Relaxed structures: Ga6O

In Ga6O, every Ga atom was replaced by Al or In. Each began in the structure of Ga6O, and the atoms and the lattice relaxed within its symmetry.

Al6O (R-3m), relaxed in B3PW91 (VASP):
{"group": "R-3m", "cell": {"a": 7.376, "c": 19.162}, "sites": [["Al", "18h", 0.0529, 0.5265, 0.308], ["Al", "18h", 0.0899, 0.5449, 0.559], ["O", "6c", 0, 0, 0.3709]]}

Al6O (R-3m), relaxed in HSE06 (our DFT code):
{"group": "R-3m", "cell": {"a": 7.372, "c": 19.201}, "sites": [["Al", "18h", 0.0534, 0.5267, 0.3079], ["Al", "18h", 0.0894, 0.5447, 0.5591], ["O", "6c", 0, 0, 0.3713]]}

Al6O (R-3m), held on the lattice of Ga6O, relaxed in r2SCAN (our DFT code):
{"group": "R-3m", "cell": {"a": 7.337, "c": 18.385}, "sites": [["Al", "18h", 0.0541, 0.527, 0.3071], ["Al", "18h", 0.0923, 0.5461, 0.5588], ["O", "6c", 0, 0, 0.3747]]}

Al6O (R-3m), held on the lattice of Ga6O, relaxed in PBEsol (our DFT code):
{"group": "R-3m", "cell": {"a": 7.336, "c": 18.392}, "sites": [["Al", "18h", 0.0542, 0.5271, 0.307], ["Al", "18h", 0.0919, 0.546, 0.5589], ["O", "6c", 0, 0, 0.3766]]}

Al6O (R-3m), held on the lattice of Ga6O, relaxed in HSE06 (our DFT code):
{"group": "R-3m", "cell": {"a": 7.369, "c": 18.527}, "sites": [["Al", "18h", 0.0544, 0.5272, 0.3073], ["Al", "18h", 0.0919, 0.5459, 0.5588], ["O", "6c", 0, 0, 0.3736]]}
